Magnetic moments of Re2Co21B6 (Fm-3m)

The starting structure is Materials Project mp-541852.

VASP relaxed the atoms and the lattice in PBE, with PBE PAW potentials (B, Co, Re), a 520 eV cutoff, Gaussian smearing of 0.1 eV and 5×5×5 k-points along the computed cell's own vectors. The spins are collinear and spin–orbit coupling is left out, so no moment has an orbital part. An atom's moment is the part within a sphere round it, so the atoms' moments needn't add up to the cell's. In a test, such moments on V to Ni lay typically 0.2 to 0.4 μB from measured ordered moments.

Computing times, on virtual CPUs of a shared Intel Xeon server
Method | k-points | Work | Runs | Total CPU time
PBE (VASP) | 5×5×5 | 1 cell of 29 atoms, relaxed | 4 | 33 h
A total includes any relaxation, mostly from another method's geometry, and further runs for band edges, spin states, other properties or references, whose cells and meshes can differ.

The PBE formation energy is against the pure elements, each relaxed by the same method, and has no fitted corrections. In a test on known compounds, such values lay typically 0.05 eV per atom from measured enthalpies, and over 0.18 in one case of ten. It doesn't show whether the crystal is stable against other compounds.

Net spin moment of the 29-atom cell: PBE gives 18.49 μB
Formation energy: PBE gives −0.194 eV/atom
Volume: PBE gives 9.76 Å³ per atom

In PBE the state given has parallel spins, and no gap or one of under 0.1 eV. Its spins started with sizes of 2.5 μB on Co. The crystal was first relaxed from a start with parallel spins, and one other pattern of signs was then tried at that geometry. That ended with much the same moments as the first. An order that wasn't tried may lie lower. The relaxation kept the symmetry of the atoms and their starting spins. Any distortions of under 0.02 Å were then averaged out.

The crystal is cubic, Fm-3m (No. 225), with a = 10.424 Å. These and the sites are of the conventional cell, and the computed one has 29 atoms.

Element | Site | Position | Spin moment in PBE (μB)
B | 24e | 0, 0, 0.2247 | −0.05
Co | 4b | 0, 0, 1/2 | 1.71
Co | 32f | 0.1188, 0.1188, 0.1188 | 0.31
Co | 48i | 0, 0.1695, 0.3305 | 1.24
Re | 8c | 1/4, 1/4, 1/4 | −0.02

The measured lattice constant a is 10.513 Å (Crystallography Open Database entry 1511584, 1966), while PBE gives 10.424 Å.